Relaxed structures: Li2O

In Li2O, a fraction x of the Li atoms was replaced by Ag. Every composition used one cell of 6 atoms with 4 of these sites, and the atoms and the lattice relaxed.

Li2O (P42/mnm), relaxed in LDA (VASP):
{"group": "P4_2/mnm", "cell": {"a": 4.229, "c": 3.029}, "sites": [["Li", "4f", 0.188, 0.812, 0.5], ["O", "2a", 0, 0, 0]]}

Li2O (P42/mnm), relaxed in r2SCAN-L (VASP):
{"group": "P4_2/mnm", "cell": {"a": 4.253, "c": 3.047}, "sites": [["Li", "4f", 0.1904, 0.8096, 0.5], ["O", "2a", 0, 0, 0]]}

Li2O (P42/mnm), relaxed in HISS (our DFT code):
{"group": "P4_2/mnm", "cell": {"a": 4.257, "c": 3.047}, "sites": [["Li", "4f", 0.1875, 0.8125, 0.5], ["O", "2a", 0, 0, 0]]}

LiAgO (Cmmm), unstable to distortion according to a learned potential, relaxed in r2SCAN (our DFT code):
{"group": "Cmmm", "cell": {"a": 6.075, "b": 7.918, "c": 3.017}, "sites": [["Ag", "4j", 0, 0.2222, 0.5], ["Li", "4g", 0.1949, 0.5, 0], ["O", "2a", 0, 0, 0], ["O", "2c", 0, 0.5, 0.5]]}

LiAgO (Cmmm), unstable to distortion according to a learned potential, relaxed in PBEsol (our DFT code):
{"group": "Cmmm", "cell": {"a": 6.097, "b": 7.847, "c": 2.981}, "sites": [["Ag", "4j", 0, 0.2232, 0.5], ["Li", "4g", 0.1957, 0.5, 0], ["O", "2a", 0, 0, 0], ["O", "2c", 0, 0.5, 0.5]]}

LiAgO (Cmmm), unstable to distortion according to a learned potential, relaxed in LDA (VASP):
{"group": "Cmmm", "cell": {"a": 6.013, "b": 7.747, "c": 2.936}, "sites": [["Ag", "4j", 0, 0.2237, 0.5], ["Li", "4g", 0.1957, 0.5, 0], ["O", "2a", 0, 0, 0], ["O", "2c", 0, 0.5, 0.5]]}

LiAgO (Cmmm), unstable to distortion according to a learned potential, relaxed in r2SCAN-L (VASP):
{"group": "Cmmm", "cell": {"a": 6.07, "b": 7.967, "c": 3.017}, "sites": [["Ag", "4j", 0, 0.2219, 0.5], ["Li", "4g", 0.1941, 0.5, 0], ["O", "2a", 0, 0, 0], ["O", "2c", 0, 0.5, 0.5]]}

LiAgO (Cmmm), unstable to distortion according to a learned potential, relaxed in r2SCAN+D3(BJ)-ATM (our DFT code):
{"group": "Cmmm", "cell": {"a": 6.036, "b": 7.896, "c": 3.0}, "sites": [["Ag", "4j", 0, 0.2224, 0.5], ["Li", "4g", 0.1948, 0.5, 0], ["O", "2a", 0, 0, 0], ["O", "2c", 0, 0.5, 0.5]]}

LiAgO (Cmmm), unstable to distortion according to a learned potential, relaxed in HSE06 (our DFT code):
{"group": "Cmmm", "cell": {"a": 6.106, "b": 7.881, "c": 3.053}, "sites": [["Ag", "4j", 0, 0.2213, 0.5], ["Li", "4g", 0.195, 0.5, 0], ["O", "2a", 0, 0, 0], ["O", "2c", 0, 0.5, 0.5]]}

LiAgO (Cmmm), unstable to distortion according to a learned potential, relaxed in HISS (our DFT code):
{"group": "Cmmm", "cell": {"a": 6.09, "b": 7.824, "c": 3.061}, "sites": [["Ag", "4j", 0, 0.2204, 0.5], ["Li", "4g", 0.1947, 0.5, 0], ["O", "2a", 0, 0, 0], ["O", "2c", 0, 0.5, 0.5]]}

LiAg3O2 (Amm2), unstable to distortion according to a learned potential, relaxed in PBEsol (our DFT code):
{"group": "Amm2", "cell": {"a": 3.027, "b": 7.755, "c": 6.909}, "sites": [["Ag", "2a", 0, 0, 0.7163], ["Ag", "4e", 0.5, 0.2257, 0.0064], ["Li", "2a", 0, 0, 0.2939], ["O", "2a", 0, 0, 0.0286], ["O", "2b", 0.5, 0, 0.4484]]}

LiAg3O2 (Amm2), unstable to distortion according to a learned potential, relaxed in LDA (VASP):
{"group": "Amm2", "cell": {"a": 2.971, "b": 7.665, "c": 6.831}, "sites": [["Ag", "2a", 0, 0, 0.7165], ["Ag", "4e", 0.5, 0.2262, 0.0065], ["Li", "2a", 0, 0, 0.293], ["O", "2a", 0, 0, 0.0285], ["O", "2b", 0.5, 0, 0.449]]}

LiAg3O2 (Amm2), unstable to distortion according to a learned potential, relaxed in r2SCAN+D3(BJ)-ATM (our DFT code):
{"group": "Amm2", "cell": {"a": 3.066, "b": 7.784, "c": 6.875}, "sites": [["Ag", "2a", 0, 0, 0.7146], ["Ag", "4e", 0.5, 0.2246, 0.0074], ["Li", "2a", 0, 0, 0.2951], ["O", "2a", 0, 0, 0.0297], ["O", "2b", 0.5, 0, 0.4458]]}

LiAg3O2 (Amm2), unstable to distortion according to a learned potential, relaxed in HSE06 (our DFT code):
{"group": "Amm2", "cell": {"a": 3.133, "b": 7.808, "c": 6.905}, "sites": [["Ag", "2a", 0, 0, 0.7144], ["Ag", "4e", 0.5, 0.2231, 0.006], ["Li", "2a", 0, 0, 0.2968], ["O", "2a", 0, 0, 0.0286], ["O", "2b", 0.5, 0, 0.4482]]}

LiAg3O2 (Amm2), unstable to distortion according to a learned potential, relaxed in HISS (our DFT code):
{"group": "Amm2", "cell": {"a": 3.142, "b": 7.764, "c": 6.872}, "sites": [["Ag", "2a", 0, 0, 0.7132], ["Ag", "4e", 0.5, 0.2218, 0.0057], ["Li", "2a", 0, 0, 0.2972], ["O", "2a", 0, 0, 0.0277], ["O", "2b", 0.5, 0, 0.4506]]}

Ag2O (P42/mnm), unstable to distortion according to a learned potential, relaxed in LDA (VASP):
{"group": "P4_2/mnm", "cell": {"a": 5.49, "c": 2.908}, "sites": [["Ag", "4f", 0.2248, 0.7752, 0.5], ["O", "2a", 0, 0, 0]]}

Ag2O (P42/mnm), unstable to distortion according to a learned potential, relaxed in r2SCAN-L (VASP):
{"group": "P4_2/mnm", "cell": {"a": 5.599, "c": 3.072}, "sites": [["Ag", "4f", 0.2222, 0.7778, 0.5], ["O", "2a", 0, 0, 0]]}

Ag2O (P42/mnm), unstable to distortion according to a learned potential, relaxed in r2SCAN+D3(BJ)-ATM (our DFT code):
{"group": "P4_2/mnm", "cell": {"a": 5.556, "c": 3.025}, "sites": [["Ag", "4f", 0.2231, 0.7769, 0.5], ["O", "2a", 0, 0, 0]]}

Ag2O (P42/mnm), unstable to distortion according to a learned potential, relaxed in HSE06 (our DFT code):
{"group": "P4_2/mnm", "cell": {"a": 5.554, "c": 3.134}, "sites": [["Ag", "4f", 0.2216, 0.7784, 0.5], ["O", "2a", 0, 0, 0]]}

Ag2O (P42/mnm), unstable to distortion according to a learned potential, relaxed in HISS (our DFT code):
{"group": "P4_2/mnm", "cell": {"a": 5.516, "c": 3.153}, "sites": [["Ag", "4f", 0.2212, 0.7788, 0.5], ["O", "2a", 0, 0, 0]]}
